Relaxed structures: LiMgLaPd2

A uniaxial stress strained LiMgLaPd2 along [100]. Positive strain is tensile. The atoms and the rest of the lattice relaxed, so that the only stress is the imposed one.

LiMgLaPd2 (I-4m2), relaxed in PBEsol (our DFT code):
{"group": "I-4m2", "cell": {"a": 3.956, "c": 12.681}, "sites": [["La", "2a", 0, 0, 0], ["Li", "2c", 0, 0.5, 0.25], ["Mg", "2d", 0, 0.5, 0.75], ["Pd", "4e", 0, 0, 0.3938]]}

LiMgLaPd2 (I-4m2), relaxed in r2SCAN+SOC (our DFT code):
{"group": "I-4m2", "cell": {"a": 4.016, "c": 12.671}, "sites": [["La", "2a", 0, 0, 0], ["Li", "2c", 0, 0.5, 0.25], ["Mg", "2d", 0, 0.5, 0.75], ["Pd", "4e", 0, 0, 0.3926]]}

LiMgLaPd2 (I-4m2), relaxed in OFR2 (VASP):
{"group": "I-4m2", "cell": {"a": 3.974, "c": 12.614}, "sites": [["La", "2a", 0, 0, 0], ["Li", "2c", 0, 0.5, 0.25], ["Mg", "2d", 0, 0.5, 0.75], ["Pd", "4e", 0, 0, 0.3932]]}

LiMgLaPd2 (I-4m2), relaxed in HSE06 (our DFT code):
{"group": "I-4m2", "cell": {"a": 4.04, "c": 12.638}, "sites": [["La", "2a", 0, 0, 0], ["Li", "2c", 0, 0.5, 0.25], ["Mg", "2d", 0, 0.5, 0.75], ["Pd", "4e", 0, 0, 0.3919]]}

LiMgLaPd2 (I-4m2), relaxed in vdW-DF-cx (SIESTA):
{"group": "I-4m2", "cell": {"a": 3.988, "c": 12.682}, "sites": [["La", "2a", 0, 0, 0], ["Li", "2c", 0, 0.5, 0.25], ["Mg", "2d", 0, 0.5, 0.75], ["Pd", "4e", 0, 0, 0.3938]]}

LiMgLaPd2 (I-4m2), -0.8% uniaxial strain along [100], relaxed in r2SCAN (our DFT code):
{"group": "Imm2", "cell": {"a": 3.984, "b": 4.026, "c": 12.705}, "sites": [["La", "2a", 0, 0, 0.0001], ["Li", "2b", 0, 0.5, 0.7496], ["Mg", "2b", 0, 0.5, 0.2505], ["Pd", "2a", 0, 0, 0.3925], ["Pd", "2a", 0, 0, 0.6073]]}

LiMgLaPd2 (I-4m2), -0.8% uniaxial strain along [100], relaxed in PBEsol (our DFT code):
{"group": "Imm2", "cell": {"a": 3.925, "b": 3.967, "c": 12.714}, "sites": [["La", "2b", 0, 0.5, 0.0001], ["Li", "2a", 0, 0, 0.7495], ["Mg", "2a", 0, 0, 0.2505], ["Pd", "2b", 0, 0.5, 0.3938], ["Pd", "2b", 0, 0.5, 0.606]]}

LiMgLaPd2 (I-4m2), -0.8% uniaxial strain along [100], relaxed in r2SCAN+SOC (our DFT code):
{"group": "Imm2", "cell": {"a": 3.984, "b": 4.026, "c": 12.706}, "sites": [["La", "2a", 0, 0, 0.0001], ["Li", "2b", 0, 0.5, 0.7497], ["Mg", "2b", 0, 0.5, 0.2504], ["Pd", "2a", 0, 0, 0.3926], ["Pd", "2a", 0, 0, 0.6072]]}

LiMgLaPd2 (I-4m2), -0.8% uniaxial strain along [100], relaxed in OFR2 (VASP):
{"group": "C2", "cell": {"a": 5.606, "b": 12.647, "c": 3.943, "beta": 134.69}, "sites": [["La", "2a", 0, 0, 0], ["Li", "2b", 0, 0.2496, 0.5], ["Mg", "2b", 0, 0.7505, 0.5], ["Pd", "2a", 0, 0.3933, 0], ["Pd", "2a", 0, 0.6066, 0]]}

LiMgLaPd2 (I-4m2), -0.8% uniaxial strain along [100], relaxed in HSE06 (our DFT code):
{"group": "Imm2", "cell": {"a": 4.003, "b": 4.057, "c": 12.683}, "sites": [["La", "2a", 0, 0, 0.0001], ["Li", "2b", 0, 0.5, 0.7494], ["Mg", "2b", 0, 0.5, 0.2508], ["Pd", "2a", 0, 0, 0.3919], ["Pd", "2a", 0, 0, 0.6078]]}

LiMgLaPd2 (I-4m2), -0.8% uniaxial strain along [100], relaxed in vdW-DF-cx (SIESTA):
{"group": "Imm2", "cell": {"a": 3.956, "b": 3.999, "c": 12.715}, "sites": [["La", "2b", 0, 0.5, 0.0001], ["Li", "2a", 0, 0, 0.7494], ["Mg", "2a", 0, 0, 0.2506], ["Pd", "2b", 0, 0.5, 0.3939], ["Pd", "2b", 0, 0.5, 0.606]]}

LiMgLaPd2 (I-4m2), +0.8% uniaxial strain along [100], relaxed in r2SCAN (our DFT code):
{"group": "Imm2", "cell": {"a": 4.006, "b": 4.049, "c": 12.634}, "sites": [["La", "2b", 0, 0.5, 0.0001], ["Li", "2a", 0, 0, 0.7497], ["Mg", "2a", 0, 0, 0.2504], ["Pd", "2b", 0, 0.5, 0.3923], ["Pd", "2b", 0, 0.5, 0.6075]]}

LiMgLaPd2 (I-4m2), +0.8% uniaxial strain along [100], relaxed in PBEsol (our DFT code):
{"group": "Imm2", "cell": {"a": 3.945, "b": 3.988, "c": 12.648}, "sites": [["La", "2b", 0, 0.5, 0.0001], ["Li", "2a", 0, 0, 0.7496], ["Mg", "2a", 0, 0, 0.2505], ["Pd", "2b", 0, 0.5, 0.3936], ["Pd", "2b", 0, 0.5, 0.6063]]}

LiMgLaPd2 (I-4m2), +0.8% uniaxial strain along [100], relaxed in r2SCAN+SOC (our DFT code):
{"group": "Imm2", "cell": {"a": 4.006, "b": 4.048, "c": 12.637}, "sites": [["La", "2b", 0, 0.5, 0.0001], ["Li", "2a", 0, 0, 0.7497], ["Mg", "2a", 0, 0, 0.2504], ["Pd", "2b", 0, 0.5, 0.3924], ["Pd", "2b", 0, 0.5, 0.6074]]}

LiMgLaPd2 (I-4m2), +0.8% uniaxial strain along [100], relaxed in OFR2 (VASP):
{"group": "Imm2", "cell": {"a": 3.962, "b": 4.007, "c": 12.581}, "sites": [["La", "2a", 0, 0, 0.0001], ["Li", "2b", 0, 0.5, 0.7492], ["Mg", "2b", 0, 0.5, 0.2507], ["Pd", "2a", 0, 0, 0.3931], ["Pd", "2a", 0, 0, 0.6069]]}

LiMgLaPd2 (I-4m2), +0.8% uniaxial strain along [100], relaxed in HSE06 (our DFT code):
{"group": "Imm2", "cell": {"a": 4.025, "b": 4.067, "c": 12.616}, "sites": [["La", "2a", 0, 0, 0.0001], ["Li", "2b", 0, 0.5, 0.7496], ["Mg", "2b", 0, 0.5, 0.2505], ["Pd", "2a", 0, 0, 0.3917], ["Pd", "2a", 0, 0, 0.6081]]}

LiMgLaPd2 (I-4m2), +0.8% uniaxial strain along [100], relaxed in vdW-DF-cx (SIESTA):
{"group": "Imm2", "cell": {"a": 3.977, "b": 4.02, "c": 12.644}, "sites": [["La", "2b", 0, 0.5, 0.0001], ["Li", "2a", 0, 0, 0.7494], ["Mg", "2a", 0, 0, 0.2506], ["Pd", "2b", 0, 0.5, 0.3937], ["Pd", "2b", 0, 0.5, 0.6062]]}

LiMgLaPd2 (I-4m2), +1.6% uniaxial strain along [100], relaxed in r2SCAN (our DFT code):
{"group": "Imm2", "cell": {"a": 3.997, "b": 4.081, "c": 12.6}, "sites": [["La", "2a", 0, 0, 0.0002], ["Li", "2b", 0, 0.5, 0.7494], ["Mg", "2b", 0, 0.5, 0.2508], ["Pd", "2a", 0, 0, 0.3921], ["Pd", "2a", 0, 0, 0.6075]]}

LiMgLaPd2 (I-4m2), +1.6% uniaxial strain along [100], relaxed in PBEsol (our DFT code):
{"group": "Imm2", "cell": {"a": 3.934, "b": 4.02, "c": 12.615}, "sites": [["La", "2a", 0, 0, 0.0002], ["Li", "2b", 0, 0.5, 0.7491], ["Mg", "2b", 0, 0.5, 0.251], ["Pd", "2a", 0, 0, 0.3934], ["Pd", "2a", 0, 0, 0.6063]]}

LiMgLaPd2 (I-4m2), +1.6% uniaxial strain along [100], relaxed in r2SCAN+SOC (our DFT code):
{"group": "Imm2", "cell": {"a": 3.996, "b": 4.08, "c": 12.603}, "sites": [["La", "2b", 0, 0.5, 0.0002], ["Li", "2a", 0, 0, 0.7494], ["Mg", "2a", 0, 0, 0.2508], ["Pd", "2b", 0, 0.5, 0.3922], ["Pd", "2b", 0, 0.5, 0.6075]]}

LiMgLaPd2 (I-4m2), +1.6% uniaxial strain along [100], relaxed in OFR2 (VASP):
{"group": "C2", "cell": {"a": 5.649, "b": 12.553, "c": 3.951, "beta": 134.36}, "sites": [["La", "2a", 0, 0.9998, 0], ["Li", "2b", 0, 0.7512, 0.5], ["Mg", "2b", 0, 0.2488, 0.5], ["Pd", "2a", 0, 0.3932, 0], ["Pd", "2a", 0, 0.607, 0]]}

LiMgLaPd2 (I-4m2), +1.6% uniaxial strain along [100], relaxed in HSE06 (our DFT code):
{"group": "Imm2", "cell": {"a": 4.005, "b": 4.099, "c": 12.603}, "sites": [["La", "2b", 0, 0.5, 0.0002], ["Li", "2a", 0, 0, 0.7491], ["Mg", "2a", 0, 0, 0.2512], ["Pd", "2b", 0, 0.5, 0.3915], ["Pd", "2b", 0, 0.5, 0.608]]}

LiMgLaPd2 (I-4m2), +1.6% uniaxial strain along [100], relaxed in vdW-DF-cx (SIESTA):
{"group": "Imm2", "cell": {"a": 3.967, "b": 4.052, "c": 12.614}, "sites": [["La", "2b", 0, 0.5, 0.0002], ["Li", "2a", 0, 0, 0.749], ["Mg", "2a", 0, 0, 0.2511], ["Pd", "2b", 0, 0.5, 0.3935], ["Pd", "2b", 0, 0.5, 0.6063]]}

LiMgLaPd2 (I-4m2), +1.6% uniaxial strain along [100], other dimensions held, relaxed in r2SCAN (our DFT code):
{"group": "Imm2", "cell": {"a": 4.016, "b": 4.081, "c": 12.671}, "sites": [["La", "2b", 0, 0.5, 0.0001], ["Li", "2a", 0, 0, 0.7496], ["Mg", "2a", 0, 0, 0.2506], ["Pd", "2b", 0, 0.5, 0.3924], ["Pd", "2b", 0, 0.5, 0.6073]]}

LiMgLaPd2 (I-4m2), +1.6% uniaxial strain along [100], other dimensions held, relaxed in PBEsol (our DFT code):
{"group": "Imm2", "cell": {"a": 3.956, "b": 4.02, "c": 12.68}, "sites": [["La", "2b", 0, 0.5, 0.0001], ["Li", "2a", 0, 0, 0.7494], ["Mg", "2a", 0, 0, 0.2507], ["Pd", "2b", 0, 0.5, 0.3937], ["Pd", "2b", 0, 0.5, 0.6061]]}

LiMgLaPd2 (I-4m2), +1.6% uniaxial strain along [100], other dimensions held, relaxed in r2SCAN+SOC (our DFT code):
{"group": "Imm2", "cell": {"a": 4.016, "b": 4.08, "c": 12.67}, "sites": [["La", "2b", 0, 0.5, 0.0001], ["Li", "2a", 0, 0, 0.7496], ["Mg", "2a", 0, 0, 0.2506], ["Pd", "2b", 0, 0.5, 0.3925], ["Pd", "2b", 0, 0.5, 0.6072]]}

LiMgLaPd2 (I-4m2), +1.6% uniaxial strain along [100], other dimensions held, relaxed in OFR2 (VASP):
{"group": "Imm2", "cell": {"a": 3.975, "b": 4.039, "c": 12.607}, "sites": [["La", "2a", 0, 0, 0.0002], ["Li", "2b", 0, 0.5, 0.7488], ["Mg", "2b", 0, 0.5, 0.251], ["Pd", "2a", 0, 0, 0.3933], ["Pd", "2a", 0, 0, 0.6067]]}

LiMgLaPd2 (I-4m2), +1.6% uniaxial strain along [100], other dimensions held, relaxed in HSE06 (our DFT code):
{"group": "Imm2", "cell": {"a": 4.035, "b": 4.099, "c": 12.671}, "sites": [["La", "2a", 0, 0, 0.0001], ["Li", "2b", 0, 0.5, 0.7494], ["Mg", "2b", 0, 0.5, 0.2508], ["Pd", "2a", 0, 0, 0.3919], ["Pd", "2a", 0, 0, 0.6078]]}

LiMgLaPd2 (I-4m2), +1.6% uniaxial strain along [100], other dimensions held, relaxed in vdW-DF-cx (SIESTA):
{"group": "Imm2", "cell": {"a": 3.988, "b": 4.052, "c": 12.679}, "sites": [["La", "2b", 0, 0.5, 0.0002], ["Li", "2a", 0, 0, 0.7493], ["Mg", "2a", 0, 0, 0.2507], ["Pd", "2b", 0, 0.5, 0.3937], ["Pd", "2b", 0, 0.5, 0.6061]]}
